Ta4AuC3 (P63/mmc)

The starting structure is a calculated one from the Open Quantum Materials Database.

Method
r2SCAN: meta-GGA DFT (our DFT code), gave the structure
PBEsol: plane-wave DFT (our DFT code), relaxed for itself
PET-OMAD-S: machine-learned potential, relaxed for itself
HSE06: hybrid DFT (our DFT code), relaxed for itself

Computing times, on virtual CPUs of a shared AMD EPYC server
Method | k-points | One run
r2SCAN (our DFT code) | 12×12×1 | 44 s on 1 CPU
r2SCAN (VASP) | 12×12×1 | not given
PBEsol (our DFT code) | 12×12×1 | 25 s on 1 CPU
r2SCAN+D3(BJ)-ATM+SOC (our DFT code) | 12×12×1 | 76 s on 2 CPUs
HSE06 (our DFT code) | 11×11×1 | 54 s on 6 CPUs
PET-OMAD-S | n/a | under 1 s on 1 CPU
One run is the wall time to compute the 16-atom cell from scratch, at fixed geometry with those k-points, plus any analysis of its bands, orbitals and charges, which differs between methods.

The formation energy's elemental references include diamond-cubic C. HSE06 tends to make a metal's bands too wide and its moments too large, so a GGA is often nearer to measurement. The density of states is a broadened average over interpolated bands, and can be 20% or more from the value at the Fermi level itself. The k-mesh alone can make changes of about 3% in the density of states, so its trend here is hardly resolved.

Structure
The crystal is hexagonal (P63/mmc). Its primitive cell in extended XYZ format, in Å:
16
Lattice="3.1393 0 0 -1.5697 2.7188 0 0 0 24.2338" pbc="T T T"
C 0 0 0
C 0 0 12.117
C 0 1.813 14.73
C 1.57 0.906 9.504
C 1.57 0.906 2.613
C 0 1.813 21.621
Ta 0 0 3.788
Ta 0 0 20.446
Ta 0 0 15.905
Ta 0 0 8.329
Ta 0 1.813 1.328
Ta 1.57 0.906 22.906
Ta 1.57 0.906 13.445
Ta 0 1.813 10.789
Au 0 1.813 6.058
Au 1.57 0.906 18.175

Properties
Formation energy (eV/atom): r2SCAN gives −0.638, PBEsol gives −0.604, PET-OMAD-S gives −0.629, HSE06 gives −0.652
Bulk modulus (GPa): PBEsol gives 278, PET-OMAD-S gives 248, HSE06 gives 274
Density of states within 0.4 eV of E_F (states/eV per atom): r2SCAN gives 0.37, PBEsol gives 0.38, HSE06 gives 0.32
Shear modulus (GPa): PBEsol gives 126, PET-OMAD-S gives 116, HSE06 gives 131

Stability
At 0 K, PBEsol finds no imaginary vibration at the zone centre.